Relaxed structures: Ti3CrN4

One point defect at a time was put into Ti3CrN4: Ti vacancy (site 2 of 2); Cr vacancy; Ti-on-Cr antisite. The perfect cell has 32 atoms. Its lattice was held, and the atoms relaxed.

Ti3CrN4 (R-3m), spin-polarized, relaxed in r2SCAN:
{"group": "R-3m", "cell": {"a": 2.992, "c": 28.905}, "sites": [["Cr", "3b", 0, 0, 0.5], ["N", "6c", 0, 0, 0.1267], ["N", "6c", 0, 0, 0.3759], ["Ti", "3a", 0, 0, 0], ["Ti", "6c", 0, 0, 0.2493]]}

A neutral Ti vacancy (site 2 of 2) in Ti3CrN4 (R-3m), 32-atom cell, spin-polarized, relaxed in PBEsol:
{"group": "R3m", "cell": {"a": 5.945, "c": 28.412}, "sites": [["Cr", "3a", 0, 0, 0.4965], ["Cr", "9b", 0.1691, 0.3382, 0.8368], ["N", "3a", 0, 0, 0.1273], ["N", "3a", 0, 0, 0.3756], ["N", "3a", 0, 0, 0.6234], ["N", "3a", 0, 0, 0.8722], ["N", "9b", 0.0025, 0.5012, 0.3758], ["N", "9b", 0.0113, 0.5057, 0.6251], ["N", "9b", 0.1688, 0.3375, 0.4602], ["N", "9b", 0.1719, 0.3438, 0.2049], ["Ti", "3a", 0, 0, 0.002], ["Ti", "3a", 0, 0, 0.7522], ["Ti", "9b", 0.0012, 0.5006, 0.2477], ["Ti", "9b", 0.008, 0.504, 0.998], ["Ti", "9b", 0.1677, 0.3354, 0.0857]]}

A neutral Ti vacancy (site 2 of 2) in Ti3CrN4 (R-3m), 32-atom cell, spin-polarized, relaxed in r2SCAN (doubtful):
{"group": "R3m", "cell": {"a": 5.984, "c": 28.905}, "sites": [["Cr", "3a", 0, 0, 0.5004], ["Cr", "9b", 0.0046, 0.5023, 0.4971], ["N", "3a", 0, 0, 0.1263], ["N", "3a", 0, 0, 0.3763], ["N", "3a", 0, 0, 0.6245], ["N", "3a", 0, 0, 0.8733], ["N", "9b", 0.0034, 0.5017, 0.8745], ["N", "9b", 0.0142, 0.5071, 0.1276], ["N", "9b", 0.1675, 0.3351, 0.9577], ["N", "9b", 0.1732, 0.3463, 0.7077], ["Ti", "3a", 0, 0, 0.2495], ["Ti", "3a", 0, 0, 0.9981], ["Ti", "9b", 0.0015, 0.5007, 0.2488], ["Ti", "9b", 0.1676, 0.3351, 0.0844], ["Ti", "9b", 0.1707, 0.3414, 0.3353]]}

A neutral Cr vacancy in Ti3CrN4 (R-3m), 32-atom cell, spin-polarized, relaxed in PBEsol:
{"group": "R-3m", "cell": {"a": 5.945, "c": 28.412}, "sites": [["Cr", "9e", 0, 0.5, 0], ["N", "6c", 0, 0, 0.1232], ["N", "6c", 0, 0, 0.372], ["N", "18h", 0.0033, 0.5016, 0.1237], ["N", "18h", 0.011, 0.5055, 0.3739], ["Ti", "3b", 0, 0, 0.5], ["Ti", "6c", 0, 0, 0.2509], ["Ti", "9d", 0, 0.5, 0.5], ["Ti", "18h", 0.0071, 0.5035, 0.7454]]}

A neutral Cr vacancy in Ti3CrN4 (R-3m), 32-atom cell, spin-polarized, relaxed in r2SCAN:
{"group": "R-3m", "cell": {"a": 5.984, "c": 28.905}, "sites": [["Cr", "9d", 0, 0.5, 0.5], ["N", "6c", 0, 0, 0.1272], ["N", "6c", 0, 0, 0.3765], ["N", "18h", 0.0036, 0.5018, 0.6242], ["N", "18h", 0.0136, 0.5068, 0.8758], ["Ti", "3a", 0, 0, 0], ["Ti", "6c", 0, 0, 0.2506], ["Ti", "9e", 0, 0.5, 0], ["Ti", "18h", 0.0084, 0.5042, 0.2464]]}

A neutral Ti-on-Cr antisite in Ti3CrN4 (R-3m), 32-atom cell, spin-polarized, relaxed in PBEsol:
{"group": "R-3m", "cell": {"a": 5.945, "c": 28.412}, "sites": [["Cr", "9e", 0, 0.5, 0], ["N", "6c", 0, 0, 0.1239], ["N", "6c", 0, 0, 0.3724], ["N", "18h", 0.0012, 0.5006, 0.8759], ["N", "18h", 0.0024, 0.5012, 0.3735], ["Ti", "3a", 0, 0, 0], ["Ti", "3b", 0, 0, 0.5], ["Ti", "6c", 0, 0, 0.2526], ["Ti", "9d", 0, 0.5, 0.5], ["Ti", "18h", 0.004, 0.502, 0.2507]]}

A neutral Ti-on-Cr antisite in Ti3CrN4 (R-3m), 32-atom cell, spin-polarized, relaxed in r2SCAN:
{"group": "R-3m", "cell": {"a": 5.984, "c": 28.905}, "sites": [["Cr", "9d", 0, 0.5, 0.5], ["N", "6c", 0, 0, 0.1267], ["N", "6c", 0, 0, 0.3758], ["N", "18h", 0.0006, 0.5003, 0.3756], ["N", "18h", 0.0023, 0.5012, 0.8739], ["Ti", "3a", 0, 0, 0], ["Ti", "3b", 0, 0, 0.5], ["Ti", "6c", 0, 0, 0.2491], ["Ti", "9e", 0, 0.5, 0], ["Ti", "18h", 0.0018, 0.5009, 0.7498]]}
